Nb3Zn (Pm-3n)

This crystal was derived from Ta3Au (Pm-3n) by replacing Au by Zn, then replacing Ta by Nb.

Method
The geometry is from r2SCAN (VASP, 450 eV cutoff) under symmetry constraints. Single-point runs followed with the hybrid HSE06 (VASP). Values from PBEsol (VASP) and the machine-learned potential SevenNet-0 follow a separate relaxation.

Computing times, on virtual CPUs of a shared AMD EPYC server
Method | k-points | One run
r2SCAN (VASP) | 7×7×7 | not given
r2SCAN (GPAW) | 7×7×7 | 3.1 min on 4 CPUs
PBEsol (VASP) | 7×7×7 | not given
MS-B86bl (VASP) | 7×7×7 | not given
revTPSS (VASP) | 7×7×7 | not given
HSE06 (VASP) | 6×6×6 | not given
SevenNet-0 | n/a | under 1 s on 1 CPU
PBEsol+DMFT (w2dynamics) | 8×8×8 | not given
One run is the wall time to compute the 8-atom cell from scratch, at fixed geometry with those k-points, plus any analysis of its bands, orbitals and charges, which differs between methods. HSE06 (VASP) takes its exact exchange from every second k-point along each axis. DMFT's k-points and times are for primitive cells, which can have fewer atoms, and one run covers its bands and all the iterations of its loop.

HSE06 tends to make a metal's bands too wide and its moments too large, so a GGA is often nearer to measurement. The density of states is a broadened average over interpolated bands, and can be 20% or more from the value at the Fermi level itself.

Properties
Property | Method and value
Formation energy (eV/atom) | r2SCAN gives −0.020, PBEsol gives 0.003, SevenNet-0 gives 0.016
Volume per atom (Å³) | r2SCAN gives 17.04, PBEsol gives 16.62, SevenNet-0 gives 17.26
Bulk modulus (GPa) | SevenNet-0 gives 153
Density of states within 0.4 eV of E_F (states/eV per atom) | r2SCAN gives 1.20, HSE06 gives 0.87, PBEsol gives 1.27

It has no band gap in r2SCAN, and the states at the Fermi level are mainly Nb d. It has none in HSE06 either. Dynamical mean-field theory (PBEsol+DMFT in w2dynamics; U = 3 eV and J = 0.48 eV on Nb d) describes the paramagnet at 600 K. Such results depend on U and J. The paramagnet is a Fermi liquid. It has a mass enhancement of 1.2 and no large unscreened d moment.

Stability
At 0 K, SevenNet-0 finds no imaginary vibration in a supercell of 64 atoms.

Structure
The crystal is cubic (Pm-3n). Its primitive cell in fractional coordinates:
a, b, c = 5.146, 5.146, 5.146 Å; α, β, γ = 90°, 90°, 90°
Nb 0.25 0 0.5
Nb 0.75 0 0.5
Nb 0.5 0.75 0
Nb 0.5 0.25 0
Nb 0 0.5 0.75
Nb 0 0.5 0.25
Zn 0 0 0
Zn 0.5 0.5 0.5